Crystal record: Ta6NbMo5 (Immm)

Ta6NbMo5 was derived from Ta6WMo5 (Immm) by replacing W by Nb.

How was it computed?
We optimised the atoms and lattice with plane-wave r2SCAN, keeping the symmetry. For comparison we relaxed it with the hybrid HSE06 and PBEsol.

Computing times, on virtual CPUs of a shared AMD EPYC server
Method | k-points | One run
r2SCAN | 8×8×8 | 86 s on 2 CPUs
PBEsol | 8×8×8 | 2.2 min on 1 CPU
r2SCAN+rVV10 | 8×8×8 | 48 s on 2 CPUs
HSE06 | 8×8×8 | 75 s on 16 CPUs
HSEsol | 8×8×8 | 76 s on 16 CPUs
One run is the wall time to compute the 12-atom cell from scratch, at fixed geometry with those k-points, plus any analysis of its bands, orbitals and charges, which differs between methods.

HSE06 tends to make a metal's bands too wide and its moments too large, so a GGA is often nearer to measurement. The density of states is a broadened average over interpolated bands, and can be 20% or more from the value at the Fermi level itself.

What does the calculation predict?
Formation energy (eV/atom): r2SCAN gives −0.155, HSE06 gives −0.163, PBEsol gives −0.153
Volume per atom (Å³): r2SCAN gives 16.85, HSE06 gives 16.75, PBEsol gives 16.51
Bulk modulus (GPa): r2SCAN gives 229, PBEsol gives 236
Density of states within 0.4 eV of E_F (states/eV per atom): r2SCAN gives 0.85, HSE06 gives 0.73, PBEsol gives 0.85
Shear modulus (GPa): r2SCAN gives 55, PBEsol gives 68
Debye temperature from elasticity (K): r2SCAN gives 265, PBEsol gives 292

It has no band gap in r2SCAN, and the states at the Fermi level are mainly Mo d and Ta d. It has none in HSE06 or HSEsol either.

What is known of its stability?
At 0 K, PBEsol finds no imaginary vibration at the zone centre.

Where are the atoms?
The crystal is orthorhombic (Immm). Its primitive cell in extended XYZ format, in Å:
12
Lattice="-4.5646 0 0 0 6.4621 0 2.2823 -3.2311 -6.8562" pbc="T T T"
Mo -2.282 3.231 0
Mo -2.282 3.231 -4.585
Mo 0 0 -2.271
Mo 0 3.231 -2.29
Mo -2.282 0 -4.567
Ta 0 1.647 0
Ta 0 4.815 0
Ta -2.282 4.831 -2.313
Ta 0 -1.6 -4.543
Ta -2.282 1.631 -2.313
Ta 0 1.6 -4.543
Nb -2.282 0 0